Crystal record: IrPt2NiAl4 (Cmmm)

IrPt2NiAl4 was modelled from RuPt2NiAl4 (Cmmm; itself made from RuAl by substitution) by replacing Ru by Ir.

How was it computed?
The geometry is from r2SCAN (VASP, 500 eV cutoff) under symmetry constraints. Values from PBEsol (Quantum ESPRESSO) follow a separate relaxation.

Computing times, on virtual CPUs of a shared Intel Xeon server
Method | k-points | One run
r2SCAN (VASP) | 8×8×13 | not given
r2SCAN (GPAW) | 8×8×13 | not given
PBEsol (Quantum ESPRESSO) | 8×8×13 | 3.5 min on 8 CPUs
TPSS (Quantum ESPRESSO) | 8×8×13 | 14 min on 16 CPUs
One run is the wall time to compute the 8-atom cell from scratch, at fixed geometry with those k-points, plus any analysis of its bands, orbitals and charges, which differs between methods.

The properties listed below are for a state with no moment on Ni. The density of states is a broadened average over interpolated bands, and can be 20% or more from the value at the Fermi level itself.

What does the calculation predict?
Formation energy (eV/atom): r2SCAN gives −0.928, PBEsol gives −0.850
Volume per atom (Å³): r2SCAN gives 13.50, PBEsol gives 13.43
Density of states at E_F (states/eV per atom): r2SCAN gives 0.33, PBEsol gives 0.35

It has no band gap in r2SCAN. The machine-learned potential SevenNet-l3i5 has no result, as it relaxes the crystal to another structure.

Where are the atoms?
The crystal is orthorhombic, Cmmm (No. 65), with a = 6.087 Å, b = 12.120 Å, c = 2.927 Å. Its sites are Al 8p (0.238, 0.1181, 0); Ni 2d (0, 0, 1/2); Ir 2c (0, 1/2, 1/2); Pt 4j (0, 0.2551, 1/2).